CaCoO2 (Cmcm)

This crystal was modelled from CaCuO2 (Cmcm) by replacing Cu by Co.

Method
We optimised the atoms and lattice with plane-wave r2SCAN in our DFT code, keeping the symmetry. For comparison we relaxed it with the hybrid HSE06 (our DFT code) and PBEsol (our DFT code).

Computing times, on virtual CPUs of a shared AMD EPYC server
Method | k-points | One run
r2SCAN (our DFT code) | 11×10×11 | 91 s on 2 CPUs
PBEsol (our DFT code) | 11×10×11 | 1.9 min on 1 CPU
OFR2 (VASP) | 11×10×11 | not given
r2SCAN+rVV10 (our DFT code) | 11×10×11 | 60 s on 2 CPUs
HSE06 (our DFT code) | 9×8×9 | 46 s on 16 CPUs
HSE06 (VASP) | 6×5×6 | not given
One run is the wall time to compute the 8-atom cell from scratch, at fixed geometry with those k-points, plus any analysis of its bands, orbitals and charges, which differs between methods.

Bulk CaCoO2 was computed with parallel spins. At its relaxed geometry under PBEsol, the lower of two antiparallel starts ends about 20 meV per magnetic atom higher, and no other order was tried.

Structure
data_CaCoO2
_symmetry_space_group_name_H-M 'Cmcm'
_symmetry_Int_Tables_number 63
_cell_length_a 3.34
_cell_length_b 16.015
_cell_length_c 3.661
_cell_angle_alpha 90
_cell_angle_beta 90
_cell_angle_gamma 90
loop_
_atom_site_label
_atom_site_fract_x
_atom_site_fract_y
_atom_site_fract_z
O1 0 0.6836 0.25
O2 0 0.4444 0.25
Ca1 0 0.1731 0.75
Co1 0 0.5644 0.25

Stability
At 0 K, r2SCAN finds it unstable, with imaginary vibration at the zone centre (down to 122i cm⁻¹), though PBEsol finds no imaginary vibration at the zone centre.

Properties
Band gap (eV): r2SCAN gives 0.07, HSE06 gives 2.42, PBEsol gives 0.00
Formation energy (eV/atom): r2SCAN gives −2.072, HSE06 gives −2.093, PBEsol gives −1.892
Spin moment per atom (μB): r2SCAN gives 0.25, HSE06 gives 0.25, PBEsol gives 0.25
Volume per atom (Å³): r2SCAN gives 12.24, HSE06 gives 12.34, PBEsol gives 11.76

The r2SCAN gap is so narrow that the bands may be crossed or inverted. PBEsol+DMFT in the program w2dynamics has no result, as its moments came out too far above those with which the cell was relaxed.